Computed properties of In3Ga2SbAs4 (Cm)

This crystal was built from In3Ga2PAs4 (Cm; itself made from InAs by substitution) by replacing P by Sb.

The geometry is from r2SCAN (VASP, 520 eV cutoff) under symmetry constraints. Single-point runs followed with the hybrid HSE06 (VASP). Values from PBEsol (Quantum ESPRESSO) and the machine-learned potential PET-OMAD-S follow a separate relaxation.

Computing times, on virtual CPUs of a shared Intel Xeon server
Method | k-points | One run
r2SCAN (VASP) | 7×7×7 | not given
PBEsol (Quantum ESPRESSO) | 7×7×7 | 6.4 min on 16 CPUs
mBJ (VASP) | 7×7×7 | not given
SCAN+rVV10 (VASP) | 7×7×7 | not given
B1WC (VASP) | 4×4×4 | not given
HSE06 (VASP) | 4×4×4 | not given
PET-OMAD-S | n/a | under 1 s on 1 CPU
One run is the wall time to compute the 10-atom cell from scratch, at fixed geometry with those k-points, plus any analysis of its bands, orbitals and charges, which differs between methods.

Spin-orbit coupling is left out of the properties listed below, though the crystal holds Sb.

The crystal is monoclinic (Cm). Its primitive cell in fractional coordinates:
a, b, c = 4.25, 7.389, 9.511 Å; α, β, γ = 75.04°, 102.91°, 106.71°
Sb 0.1904 0.5884 0.7924
Ga 0.6001 0.0597 0.1406
Ga 0.993 0.2288 0.7572
As 0.0096 0.0144 0.0048
As 0.7941 0.3799 0.2084
As 0.5947 0.8163 0.3731
As 0.4079 0.1978 0.6181
In 0.4018 0.4444 0.3593
In 0.1981 0.867 0.5292
In 0.8102 0.6534 0.967

Property | r2SCAN | HSE06 | PBEsol | PET-OMAD-S
Band gap (eV) | 0.00 | 0.23 | 0.00 | n/a
Formation energy (eV/atom) | −0.349 | n/a | −0.186 | −0.189
Volume per atom (Å³) | 27.27 | n/a | 26.99 | 27.02
Bulk modulus (GPa) | n/a | n/a | n/a | 53

It has no band gap in r2SCAN. The tight-binding model GFN1-xTB has no result, as it failed a test of convergence.

At 0 K, PET-OMAD-S finds no imaginary vibration in a supercell of 80 atoms.